Computed properties of YPt2InP (P4/nmm)

YPt2InP was modelled from YPt2InSb (P4/nmm; itself made from LaPt2Si2 by substitution) by replacing Sb by P.

Structure relaxed by PBEsol in a DFT program. Relaxed separately: the machine-learned potential PET-MAD-S 1.6.

Computing times, on virtual CPUs of a shared Intel Xeon (Granite Rapids) server
Method | k-points | One run
PBEsol | 7×7×3 | 44 s on 1 CPU
PET-MAD-S 1.6 | n/a | under 1 s on 1 CPU
One run is the wall time to compute the 10-atom cell from scratch, at fixed geometry with those k-points, plus any analysis of its bands, orbitals and charges, which differs between methods.

A machine-learned potential finds that this structure, once disturbed, distorts and gains at least 25 meV per atom. The density of states is a broadened average over interpolated bands, and can be 20% or more from the value at the Fermi level itself. PBEsol: This metal's shear constants change too much with the k-mesh or smearing to give. The formation energy's elemental references include orthorhombic P.

The crystal is tetragonal, P4/nmm (No. 129, origin choice 1), with a = 4.367 Å, c = 10.021 Å. Its sites are Y 2c (0, 1/2, 0.2716); In 2c (1/2, 0, 0.1489); P 2b (0, 0, 1/2); Pt 2a (0, 0, 0), 2c (1/2, 0, 0.4099).

Property | Method and value
Formation energy (eV/atom) | PBEsol gives −0.782, PET-MAD-S 1.6 gives −0.855
Volume per atom (Å³) | PBEsol gives 19.11, PET-MAD-S 1.6 gives 19.54
Density of states at E_F (states/eV per atom) | PBEsol gives 0.63
Highest phonon at Γ (cm⁻¹) | PBEsol gives 349, PET-MAD-S 1.6 gives 308

It has no band gap in PBEsol, and the states at the Fermi level are mainly Pt d and Y d.

At 0 K, PBEsol finds it unstable against strain.